Relaxed structures: Ge3Si

One point defect at a time was put into Ge3Si: Si vacancy; Ge vacancy (next to 1 Ge and 3 Si); Ge interstitial. The perfect cell has 32 atoms. Its lattice was held, and the atoms relaxed.

A neutral Si vacancy in Ge3Si (P63mc), 32-atom cell, relaxed in PBE (GPAW):
{"group": "P3m1", "cell": {"a": 8.027, "c": 13.155}, "sites": [["Ge", "1a", 0, 0, 0.446], ["Ge", "1a", 0, 0, 0.9059], ["Ge", "1b", "1/3", "2/3", 0.652], ["Ge", "1b", "1/3", "2/3", 0.8433], ["Ge", "1c", "2/3", "1/3", 0.1538], ["Ge", "1c", "2/3", "1/3", 0.3452], ["Ge", "3d", 0.0003, 0.5001, 0.9086], ["Ge", "3d", 0.0036, 0.5018, 0.4053], ["Ge", "3d", 0.1592, 0.3184, 0.3501], ["Ge", "3d", 0.1647, 0.3294, 0.1557], ["Ge", "3d", 0.3342, 0.1671, 0.8392], ["Ge", "3d", 0.3357, 0.1678, 0.6469], ["Si", "1a", 0, 0, 0.0911], ["Si", "3d", 0.0007, 0.5004, 0.0953], ["Si", "3d", 0.0022, 0.5011, 0.5887]]}

A neutral Ge vacancy (next to 1 Ge and 3 Si) in Ge3Si (P63mc), 32-atom cell, spin-polarized, relaxed in PBE (GPAW):
{"group": "P3m1", "cell": {"a": 8.027, "c": 13.155}, "sites": [["Ge", "1a", 0, 0, 0.804], ["Ge", "1b", "1/3", "2/3", 0.147], ["Ge", "1b", "1/3", "2/3", 0.3448], ["Ge", "1c", "2/3", "1/3", 0.409], ["Ge", "1c", "2/3", "1/3", 0.9115], ["Ge", "3d", 0.0013, 0.5006, 0.8482], ["Ge", "3d", 0.1587, 0.3174, 0.9018], ["Ge", "3d", 0.166, 0.3319, 0.4155], ["Ge", "3d", 0.3314, 0.1657, 0.3459], ["Ge", "3d", 0.3315, 0.1658, 0.1537], ["Ge", "3d", 0.5018, 0.0037, 0.6583], ["Si", "1c", "2/3", "1/3", 0.096], ["Si", "1c", "2/3", "1/3", 0.5934], ["Si", "3d", 0.1646, 0.3293, 0.0892], ["Si", "3d", 0.1679, 0.3358, 0.601]]}

A neutral Ge interstitial in Ge3Si (P63mc), 32-atom cell, relaxed in PBE (GPAW):
{"group": "P3m1", "cell": {"a": 8.027, "c": 13.155}, "sites": [["Ge", "1a", 0, 0, 0.1533], ["Ge", "1a", 0, 0, 0.3442], ["Ge", "1a", 0, 0, 0.7624], ["Ge", "1b", "1/3", "2/3", 0.3988], ["Ge", "1b", "1/3", "2/3", 0.9215], ["Ge", "1c", "2/3", "1/3", 0.6522], ["Ge", "1c", "2/3", "1/3", 0.842], ["Ge", "3d", 0.1723, 0.3447, 0.6491], ["Ge", "3d", 0.1725, 0.345, 0.8434], ["Ge", "3d", 0.3314, 0.1657, 0.4104], ["Ge", "3d", 0.3374, 0.1687, 0.9084], ["Ge", "3d", 0.5023, 0.0046, 0.1537], ["Ge", "3d", 0.5024, 0.0048, 0.3444], ["Si", "1b", "1/3", "2/3", 0.1042], ["Si", "1b", "1/3", "2/3", 0.5797], ["Si", "3d", 0.3323, 0.1661, 0.0929], ["Si", "3d", 0.333, 0.1665, 0.5947]]}
